Relaxed structures: NbMoN2

One point defect at a time was put into NbMoN2: N vacancy; Nb vacancy; Mo-on-Nb antisite. The perfect cell has 48 atoms. Its lattice was held, and the atoms relaxed.

NbMoN2 (P-6m2), relaxed in r2SCAN:
{"group": "P-6m2", "cell": {"a": 2.94, "c": 5.529}, "sites": [["Mo", "1f", "2/3", "1/3", 0.5], ["N", "2g", 0, 0, 0.2553], ["Nb", "1c", "1/3", "2/3", 0]]}

NbMoN2 (P-6m2), relaxed in r2SCAN+D3(BJ):
{"group": "P-6m2", "cell": {"a": 2.929, "c": 5.509}, "sites": [["Mo", "1f", "2/3", "1/3", 0.5], ["N", "2g", 0, 0, 0.2553], ["Nb", "1c", "1/3", "2/3", 0]]}

A neutral N vacancy in NbMoN2 (P-6m2), 48-atom cell, relaxed in r2SCAN:
{"group": "R3", "cell": {"a": 10.183, "c": 16.586}, "sites": [["Mo", "9b", 0.0004, 0.8337, 0.1653], ["Mo", "9b", 0.0009, 0.334, 0.8328], ["Mo", "9b", 0.1643, 0.1641, 0.837], ["Mo", "9b", 0.1664, 0.6667, 0.1665], ["N", "3a", 0, 0, 0.0843], ["N", "3a", 0, 0, 0.2479], ["N", "3a", 0, 0, 0.4187], ["N", "3a", 0, 0, 0.5828], ["N", "3a", 0, 0, 0.7559], ["N", "9b", 0.0003, 0.5012, 0.5813], ["N", "9b", 0.0035, 0.4987, 0.0844], ["N", "9b", 0.1656, 0.8304, 0.0862], ["N", "9b", 0.166, 0.3334, 0.2477], ["N", "9b", 0.1664, 0.3352, 0.7521], ["N", "9b", 0.1665, 0.3335, 0.5814], ["Nb", "9b", 0.0003, 0.1669, 0.6679], ["Nb", "9b", 0.0004, 0.6676, 0.667], ["Nb", "9b", 0.0005, 0.1648, 0.9961], ["Nb", "9b", 0.1668, 0.4993, 0.9995]]}

A neutral N vacancy in NbMoN2 (P-6m2), 48-atom cell, relaxed in PBEsol:
{"group": "R3", "cell": {"a": 10.155, "c": 16.342}, "sites": [["Mo", "9b", 0.0001, 0.833, 0.4999], ["Mo", "9b", 0.0004, 0.8337, 0.1653], ["Mo", "9b", 0.0007, 0.3339, 0.833], ["Mo", "9b", 0.1661, 0.1658, 0.8362], ["N", "3a", 0, 0, 0.0837], ["N", "3a", 0, 0, 0.248], ["N", "3a", 0, 0, 0.4185], ["N", "3a", 0, 0, 0.5829], ["N", "3a", 0, 0, 0.7559], ["N", "9b", 0.0009, 0.5018, 0.5814], ["N", "9b", 0.0033, 0.4987, 0.0844], ["N", "9b", 0.166, 0.3334, 0.248], ["N", "9b", 0.1662, 0.8311, 0.0859], ["N", "9b", 0.1663, 0.3351, 0.7519], ["N", "9b", 0.167, 0.334, 0.5815], ["Nb", "9b", 0.0003, 0.6674, 0.6671], ["Nb", "9b", 0.0004, 0.1669, 0.668], ["Nb", "9b", 0.0005, 0.1652, 0.9966], ["Nb", "9b", 0.1668, 0.4992, 0.9994]]}

A neutral N vacancy in NbMoN2 (P-6m2), 48-atom cell, relaxed in r2SCAN+D3(BJ):
{"group": "R3", "cell": {"a": 10.147, "c": 16.528}, "sites": [["Mo", "9b", 0.0004, 0.8338, 0.1653], ["Mo", "9b", 0.0008, 0.3339, 0.8329], ["Mo", "9b", 0.1636, 0.1635, 0.8372], ["Mo", "9b", 0.1665, 0.6667, 0.1665], ["N", "3a", 0, 0, 0.0841], ["N", "3a", 0, 0, 0.2479], ["N", "3a", 0, 0, 0.4187], ["N", "3a", 0, 0, 0.5827], ["N", "3a", 0, 0, 0.7556], ["N", "9b", 0, 0.4997, 0.2481], ["N", "9b", 0.0001, 0.5011, 0.5813], ["N", "9b", 0.0034, 0.4989, 0.0844], ["N", "9b", 0.1658, 0.8307, 0.0861], ["N", "9b", 0.1661, 0.3334, 0.2476], ["N", "9b", 0.1664, 0.3351, 0.7521], ["Nb", "9b", 0.0003, 0.1668, 0.6679], ["Nb", "9b", 0.0005, 0.6662, 0.3336], ["Nb", "9b", 0.0005, 0.1647, 0.9961], ["Nb", "9b", 0.1668, 0.4994, 0.9995]]}

A neutral Nb vacancy in NbMoN2 (P-6m2), 48-atom cell, relaxed in r2SCAN:
{"group": "R32", "cell": {"a": 10.183, "c": 16.586}, "sites": [["Mo", "9d", 0, 0.1675, 0], ["Mo", "9d", 0, 0.6666, 0], ["Mo", "18f", 0.0008, 0.1643, 0.6644], ["N", "18f", 0, 0.3323, 0.4143], ["N", "18f", 0.0011, 0.8292, 0.4106], ["N", "18f", 0.0011, 0.8351, 0.9182], ["N", "18f", 0.0012, 0.8343, 0.7488], ["Nb", "6c", 0, 0, 0.1671], ["Nb", "9e", 0, 0.499, 0.5], ["Nb", "18f", 0.0047, 0.5031, 0.1667]]}

A neutral Nb vacancy in NbMoN2 (P-6m2), 48-atom cell, relaxed in PBEsol:
{"group": "R32", "cell": {"a": 10.155, "c": 16.342}, "sites": [["Mo", "9d", 0, 0.1677, 0], ["Mo", "9d", 0, 0.6665, 0], ["Mo", "18f", 0.0006, 0.1647, 0.6642], ["N", "18f", 0.0002, 0.3327, 0.4147], ["N", "18f", 0.0006, 0.8343, 0.9179], ["N", "18f", 0.0007, 0.8343, 0.749], ["N", "18f", 0.0009, 0.8298, 0.4113], ["Nb", "6c", 0, 0, 0.1669], ["Nb", "9e", 0, 0.4989, 0.5], ["Nb", "18f", 0.0043, 0.5032, "1/6"]]}

A neutral Nb vacancy in NbMoN2 (P-6m2), 48-atom cell, relaxed in r2SCAN+D3(BJ):
{"group": "R32", "cell": {"a": 10.147, "c": 16.528}, "sites": [["Mo", "9d", 0, 0.1674, 0], ["Mo", "9d", 0, 0.6665, 0], ["Mo", "18f", 0.0008, 0.1643, 0.6644], ["N", "18f", 0.0001, 0.3325, 0.4143], ["N", "18f", 0.001, 0.8349, 0.9182], ["N", "18f", 0.001, 0.8297, 0.4108], ["N", "18f", 0.001, 0.8342, 0.7488], ["Nb", "6c", 0, 0, 0.167], ["Nb", "9e", 0, 0.499, 0.5], ["Nb", "18f", 0.0048, 0.5031, 0.1667]]}

A neutral Mo-on-Nb antisite in NbMoN2 (P-6m2), 48-atom cell, relaxed in r2SCAN:
{"group": "R32", "cell": {"a": 10.183, "c": 16.586}, "sites": [["Mo", "3b", 0, 0, 0.5], ["Mo", "9d", 0, 0.1669, 0], ["Mo", "9d", 0, 0.668, 0], ["Mo", "18f", 0.0004, 0.1673, 0.3339], ["N", "18f", 0.0002, 0.3328, 0.4149], ["N", "18f", 0.0002, 0.8329, 0.2519], ["N", "18f", 0.0004, 0.8358, 0.5843], ["N", "18f", 0.0005, 0.8337, 0.0818], ["Nb", "6c", 0, 0, 0.167], ["Nb", "9e", 0, 0.4999, 0.5], ["Nb", "18f", 0.0014, 0.5013, 0.1666]]}

A neutral Mo-on-Nb antisite in NbMoN2 (P-6m2), 48-atom cell, relaxed in PBEsol:
{"group": "R32", "cell": {"a": 10.155, "c": 16.342}, "sites": [["Mo", "3b", 0, 0, 0.5], ["Mo", "9d", 0, 0.1667, 0], ["Mo", "9d", 0, 0.668, 0], ["Mo", "18f", 0.0004, 0.1673, 0.3339], ["N", "18f", 0.0001, 0.833, 0.2518], ["N", "18f", 0.0002, 0.3329, 0.415], ["N", "18f", 0.0004, 0.8358, 0.5841], ["N", "18f", 0.0004, 0.8337, 0.0819], ["Nb", "6c", 0, 0, 0.167], ["Nb", "9e", 0, 0.5001, 0.5], ["Nb", "18f", 0.0014, 0.5011, 0.1666]]}

A neutral Mo-on-Nb antisite in NbMoN2 (P-6m2), 48-atom cell, relaxed in r2SCAN+D3(BJ):
{"group": "R32", "cell": {"a": 10.147, "c": 16.528}, "sites": [["Mo", "3b", 0, 0, 0.5], ["Mo", "9d", 0, 0.1669, 0], ["Mo", "9d", 0, 0.6679, 0], ["Mo", "18f", 0.0004, 0.1673, 0.3339], ["N", "18f", 0.0002, 0.3328, 0.4149], ["N", "18f", 0.0002, 0.8329, 0.2518], ["N", "18f", 0.0004, 0.8358, 0.5843], ["N", "18f", 0.0005, 0.8337, 0.0818], ["Nb", "6c", 0, 0, 0.167], ["Nb", "9e", 0, 0.4999, 0.5], ["Nb", "18f", 0.0014, 0.5012, 0.1666]]}
